Relaxed structures: HfZrTi2Pd4Cu4Al4

In HfZrTi2Pd4Cu4Al4, every Al atom was replaced by Zn, Ga or In. Each began in the structure of HfZrTi2Pd4Cu4Al4, and the atoms and the lattice relaxed within its symmetry.

HfZrTi2Pd4Cu4Zn4 (I-42m), unstable to distortion according to a learned potential, relaxed in PBEsol (VASP):
{"group": "I-42m", "cell": {"a": 6.106, "c": 12.442}, "sites": [["Cu", "8i", 0.2479, 0.2479, 0.3673], ["Hf", "2b", 0, 0, 0.5], ["Pd", "8i", 0.2477, 0.2477, 0.6315], ["Ti", "4d", 0, 0.5, 0.25], ["Zn", "4c", 0, 0.5, 0], ["Zn", "4e", 0, 0, 0.2484], ["Zr", "2a", 0, 0, 0]]}

HfZrTi2Pd4Cu4Ga4 (I-42m), relaxed in PBEsol (VASP):
{"group": "I-42m", "cell": {"a": 6.065, "c": 12.726}, "sites": [["Cu", "8i", 0.2468, 0.2468, 0.3667], ["Ga", "4c", 0, 0.5, 0], ["Ga", "4e", 0, 0, 0.2478], ["Hf", "2b", 0, 0, 0.5], ["Pd", "8i", 0.2474, 0.2474, 0.6307], ["Ti", "4d", 0, 0.5, 0.25], ["Zr", "2a", 0, 0, 0]]}

HfZrTi2Pd4Cu4In4 (I-42m), relaxed in PBEsol (VASP):
{"group": "I-42m", "cell": {"a": 6.356, "c": 12.706}, "sites": [["Cu", "8i", 0.2457, 0.2457, 0.3689], ["Hf", "2b", 0, 0, 0.5], ["In", "4c", 0, 0.5, 0], ["In", "4e", 0, 0, 0.2466], ["Pd", "8i", 0.246, 0.246, 0.6289], ["Ti", "4d", 0, 0.5, 0.25], ["Zr", "2a", 0, 0, 0]]}

HfZrTi2Pd4Cu4In4 (I-42m), held on the lattice of HfZrTi2Pd4Cu4Al4, relaxed in r2SCAN (VASP):
{"group": "I-42m", "cell": {"a": 6.198, "c": 12.456}, "sites": [["Cu", "8i", 0.2463, 0.2463, 0.3692], ["Hf", "2b", 0, 0, 0.5], ["In", "4c", 0, 0.5, 0], ["In", "4e", 0, 0, 0.2472], ["Pd", "8i", 0.2467, 0.2467, 0.6291], ["Ti", "4d", 0, 0.5, 0.25], ["Zr", "2a", 0, 0, 0]]}

HfZrTi2Pd4Cu4In4 (I-42m), held on the lattice of HfZrTi2Pd4Cu4Al4, relaxed in PBEsol (VASP):
{"group": "I-42m", "cell": {"a": 6.168, "c": 12.394}, "sites": [["Cu", "8i", 0.2465, 0.2465, 0.3692], ["Hf", "2b", 0, 0, 0.5], ["In", "4c", 0, 0.5, 0], ["In", "4e", 0, 0, 0.2472], ["Pd", "8i", 0.2468, 0.2468, 0.6291], ["Ti", "4d", 0, 0.5, 0.25], ["Zr", "2a", 0, 0, 0]]}
